Relaxed structures: Pb3HfTi2O9

In Pb3HfTi2O9, every Ti atom was replaced by Zr, Nb or Sn. Each began in the structure of Pb3HfTi2O9, and the atoms and the lattice relaxed within its symmetry.

Pb3HfZr2O9 (Cmmm), unstable to distortion according to a learned potential, relaxed in LDA (VASP):
{"group": "Cmmm", "cell": {"a": 5.796, "b": 17.538, "c": 4.081}, "sites": [["Hf", "2d", 0, 0, 0.5], ["O", "2a", 0, 0, 0], ["O", "4f", 0.25, 0.25, 0.5], ["O", "4i", 0, 0.3221, 0], ["O", "8q", 0.2455, 0.4186, 0.5], ["Pb", "2b", 0, 0.5, 0], ["Pb", "4i", 0, 0.1788, 0], ["Zr", "4j", 0, 0.3364, 0.5]]}

Pb3HfNb2O9 (Cmmm), held on the lattice of Pb3HfTi2O9, relaxed in LDA (VASP):
{"group": "Cmmm", "cell": {"a": 5.586, "b": 16.754, "c": 3.975}, "sites": [["Hf", "2d", 0, 0, 0.5], ["Nb", "4j", 0, 0.3309, 0.5], ["O", "2a", 0, 0, 0], ["O", "4f", 0.25, 0.25, 0.5], ["O", "4i", 0, 0.3327, 0], ["O", "8q", 0.2481, 0.4146, 0.5], ["Pb", "2b", 0, 0.5, 0], ["Pb", "4i", 0, 0.1639, 0]]}
